Relaxed structures: MgGeSb2

Films of MgGeSb2 with (11-20) faces were cut to different thicknesses. Each has the bulk's composition, and bare surfaces. Indices refer to the conventional cell of the ordered crystal (P3m1). The in-plane lattice was held at the bulk's, and all atoms relaxed.

MgGeSb2 (P3m1), relaxed in r2SCAN (VASP):
{"group": "P3m1", "cell": {"a": 4.46, "c": 7.423}, "sites": [["Ge", "1b", "1/3", "2/3", 0.9787], ["Mg", "1a", 0, 0, 0.5164], ["Sb", "1a", 0, 0, 0.1241], ["Sb", "1b", "1/3", "2/3", 0.6298]]}

MgGeSb2 (P3m1), relaxed in PBEsol (GPAW):
{"group": "P3m1", "cell": {"a": 4.415, "c": 7.421}, "sites": [["Ge", "1b", "1/3", "2/3", 0.9807], ["Mg", "1a", 0, 0, 0.5117], ["Sb", "1a", 0, 0, 0.1238], ["Sb", "1b", "1/3", "2/3", 0.6329]]}

MgGeSb2 (P3m1), relaxed in WC (SIESTA):
{"group": "P3m1", "cell": {"a": 4.483, "c": 7.442}, "sites": [["Ge", "1b", "1/3", "2/3", 0.9813], ["Mg", "1a", 0, 0, 0.5144], ["Sb", "1a", 0, 0, 0.1234], ["Sb", "1b", "1/3", "2/3", 0.6299]]}

The (11-20) surface of MgGeSb2 (P3m1), 4.4 Å film, relaxed in r2SCAN (VASP):
8
Lattice="7.4223 0 0 0 7.7256 0 0 0 15.2137" pbc="T T F"
Sb 2.59 1.438 5.937
Sb 6.416 3.796 6.697
Ge 0.338 1.585 7.098
Mg 3.652 3.482 7.499
Mg 3.652 7.344 7.715
Ge 0.338 5.448 8.115
Sb 6.416 7.659 8.517
Sb 2.59 5.3 9.276

The (11-20) surface of MgGeSb2 (P3m1), 4.4 Å film, relaxed in PBEsol (GPAW):
8
Lattice="7.4216 0 0 0 7.6477 0 0 0 15.2137" pbc="T T F"
Sb 2.586 1.442 5.918
Sb 6.41 3.756 6.692
Ge 0.345 1.566 7.098
Mg 3.654 3.434 7.541
Mg 3.654 7.257 7.673
Ge 0.345 5.389 8.116
Sb 6.41 7.58 8.522
Sb 2.586 5.266 9.296

The (11-20) surface of MgGeSb2 (P3m1), 4.4 Å film, relaxed in WC (SIESTA):
8
Lattice="7.4422 0 0 0 7.7641 0 0 0 15.2137" pbc="T T F"
Sb 2.606 1.461 5.893
Sb 6.429 3.828 6.656
Ge 0.336 1.594 7.083
Mg 3.66 3.469 7.559
Mg 3.66 7.352 7.655
Ge 0.336 5.476 8.131
Sb 6.429 7.71 8.558
Sb 2.606 5.343 9.321

The (11-20) surface of MgGeSb2 (P3m1), 6.6 Å film, relaxed in r2SCAN (VASP):
12
Lattice="7.4223 0 0 0 7.7256 0 0 0 17.4273" pbc="T T F"
Sb 2.491 1.003 6.125
Sb 6.597 3.945 6.528
Mg 3.797 3.322 6.971
Ge 0.442 1.838 7.47
Mg 3.4 0.213 8.714
Sb 2.653 5.251 8.714
Ge 7.404 5.251 8.714
Sb 6.3 7.695 8.714
Ge 0.442 1.838 9.958
Mg 3.797 3.322 10.456
Sb 6.597 3.945 10.899
Sb 2.491 1.003 11.303

The (11-20) surface of MgGeSb2 (P3m1), 6.6 Å film, relaxed in PBEsol (GPAW):
12
Lattice="7.4216 0 0 0 7.6477 0 0 0 17.4273" pbc="T T F"
Sb 2.471 0.935 6.126
Sb 6.583 3.94 6.534
Mg 3.814 3.217 7.025
Ge 0.473 1.871 7.472
Sb 6.3 0.022 8.714
Mg 3.405 0.221 8.714
Sb 2.633 5.195 8.714
Ge 7.387 5.229 8.714
Ge 0.473 1.871 9.956
Mg 3.814 3.217 10.403
Sb 6.583 3.94 10.894
Sb 2.471 0.935 11.301

The (11-20) surface of MgGeSb2 (P3m1), 6.6 Å film, relaxed in WC (SIESTA):
12
Lattice="7.4422 0 0 0 7.7641 0 0 0 17.4273" pbc="T T F"
Sb 2.499 0.969 6.097
Sb 6.628 3.995 6.48
Mg 3.839 3.294 6.993
Ge 0.452 1.87 7.451
Sb 6.3 0.006 8.714
Mg 3.372 0.239 8.714
Sb 2.642 5.273 8.714
Ge 7.386 5.282 8.714
Ge 0.452 1.87 9.977
Mg 3.839 3.294 10.435
Sb 6.628 3.995 10.947
Sb 2.499 0.969 11.331

The (11-20) surface of MgGeSb2 (P3m1), 8.9 Å film, relaxed in r2SCAN (VASP):
16
Lattice="7.4223 0 0 0 7.7256 0 0 0 19.641" pbc="T T F"
Sb 2.69 1.512 5.799
Ge 0.479 1.673 6.984
Sb 6.345 3.754 6.969
Mg 3.678 3.063 7.983
Mg 3.463 7.713 8.023
Sb 6.486 0.045 8.564
Ge 0.106 5.223 8.915
Sb 2.746 5.343 9.167
Sb 2.746 1.481 10.474
Ge 0.106 1.36 10.726
Sb 6.486 3.908 11.077
Mg 3.463 3.85 11.618
Mg 3.678 6.925 11.658
Ge 0.479 5.536 12.657
Sb 6.345 7.617 12.672
Sb 2.69 5.375 13.842

The (11-20) surface of MgGeSb2 (P3m1), 8.9 Å film, relaxed in PBEsol (GPAW):
16
Lattice="7.4216 0 0 0 7.6477 0 0 0 19.641" pbc="T T F"
Sb 2.703 1.548 5.789
Ge 0.519 1.66 7.037
Sb 6.347 3.693 7.023
Mg 3.702 3.01 8.026
Mg 3.439 7.601 7.958
Sb 6.463 0.058 8.569
Ge 0.092 5.187 8.941
Sb 2.725 5.284 9.219
Sb 2.725 1.46 10.422
Ge 0.092 1.363 10.7
Sb 6.463 3.882 11.072
Mg 3.702 6.834 11.615
Mg 3.439 3.777 11.683
Ge 0.519 5.484 12.604
Sb 6.347 7.517 12.618
Sb 2.703 5.372 13.852

The (11-20) surface of MgGeSb2 (P3m1), 8.9 Å film, relaxed in WC (SIESTA):
16
Lattice="7.4422 0 0 0 7.7641 0 0 0 19.641" pbc="T T F"
Sb 2.719 1.554 5.751
Ge 0.504 1.714 7.005
Sb 6.363 3.799 6.962
Mg 3.417 7.672 7.918
Mg 3.736 3.015 8.015
Sb 6.467 0.093 8.567
Ge 0.094 5.296 8.92
Sb 2.763 5.326 9.22
Sb 2.763 1.444 10.421
Ge 0.094 1.414 10.721
Sb 6.467 3.975 11.074
Mg 3.736 6.897 11.626
Mg 3.417 3.79 11.723
Ge 0.504 5.596 12.636
Sb 6.363 7.681 12.679
Sb 2.719 5.436 13.89
